Relaxed structures: SnGeSe2

One point defect at a time was put into SnGeSe2: Se vacancy (next to 3 Ge); Sn-on-Ge antisite; Sn vacancy. The perfect cell has 32 atoms. Its lattice was held, and the atoms relaxed.

A neutral Se vacancy (next to 3 Ge) in SnGeSe2 (Pmn21), 32-atom cell, relaxed in rVV10:
31
Lattice="0 0 9.1561 8.1701 0 4.578 0 11.5248 0" pbc="T T T"
Sn 2.031 1.547 1.812
Se 2.023 10.237 2.168
Se 4.044 6.937 2.297
Ge 0 4.777 2.561
Ge 4.051 4.415 2.889
Sn 0 9.926 4.1
Sn 4.091 9.929 4.08
Se 0 1.184 4.441
Se 4.101 1.217 4.447
Se 1.949 4.636 4.441
Se 6.132 4.641 4.625
Ge 2.036 7.133 5.149
Ge 6.38 7.056 5.517
Sn 2.046 1.547 6.35
Sn 6.139 1.547 6.39
Se 6.147 10.237 6.746
Se 2.041 10.272 6.737
Se 0 6.887 6.856
Se 4.127 6.937 6.875
Ge 0 4.357 7.505
Ge 4.12 4.415 7.467
Sn 4.079 9.929 8.658
Sn 0 9.967 8.678
Se 0 1.241 9.03
Se 4.069 1.217 9.025
Se 6.221 4.636 9.019
Se 2.038 4.641 9.203
Ge 6.135 7.133 9.727
Ge 1.79 7.056 10.096
Sn 6.124 1.547 10.928
Se 6.129 10.272 11.315

A neutral Sn-on-Ge antisite in SnGeSe2 (Pmn21), 32-atom cell, relaxed in rVV10:
32
Lattice="0 0 9.1561 8.1701 0 4.578 0 11.5248 0" pbc="T T T"
Sn 2.065 1.534 1.772
Se 2.043 10.282 2.164
Se 0 6.984 2.291
Se 4.062 6.951 2.311
Sn 0 4.212 2.85
Ge 4.11 4.402 2.9
Sn 0 9.945 4.073
Sn 4.088 9.952 4.081
Se 4.07 1.233 4.448
Se 0 1.233 4.476
Se 6.149 4.631 4.577
Se 2.147 4.6 4.666
Ge 2.067 7.143 5.178
Ge 6.14 7.183 5.182
Sn 6.105 1.534 6.35
Sn 2.041 1.556 6.391
Se 2.043 10.282 6.741
Se 6.127 10.282 6.742
Se 0 6.939 6.857
Se 4.109 6.951 6.889
Ge 0 4.406 7.446
Ge 4.06 4.402 7.478
Sn 0 9.951 8.652
Sn 4.082 9.952 8.66
Se 0 1.228 9.028
Se 4.1 1.233 9.026
Se 2.021 4.631 9.155
Se 6.023 4.6 9.244
Ge 6.103 7.143 9.756
Ge 2.03 7.183 9.76
Sn 6.129 1.556 10.969
Se 6.127 10.282 11.319

A neutral Sn vacancy in SnGeSe2 (Pmn21), 32-atom cell, relaxed in rVV10:
31
Lattice="0 0 9.1561 8.1701 0 4.578 0 11.5248 0" pbc="T T T"
Se 2.043 10.686 1.979
Se 0.016 6.924 2.339
Se 4.069 6.924 2.339
Ge 0.019 4.344 2.95
Ge 4.066 4.344 2.95
Sn 0.126 9.993 3.874
Sn 3.959 9.993 3.874
Se 0.087 1.312 4.603
Se 3.998 1.312 4.603
Se 6.131 4.582 4.627
Se 2.043 4.522 4.708
Ge 2.043 7.069 5.153
Ge 6.14 7.12 5.192
Sn 2.043 1 6.54
Sn 6.017 1.501 6.565
Se 6.157 10.253 6.692
Se 2.043 9.912 6.8
Se 4.102 6.995 6.887
Ge 0.005 4.472 7.483
Ge 4.08 4.472 7.483
Se 0.14 1.382 8.57
Se 3.945 1.382 8.57
Sn 4.096 10.06 8.798
Se 2.043 4.625 9.203
Se 6.124 4.582 9.205
Ge 2.043 7.149 9.783
Ge 6.115 7.12 9.77
Sn 6.239 1.501 11.144
Se 6.098 10.253 11.27
Se 8.153 6.995 11.465
Sn 8.159 10.06 13.376
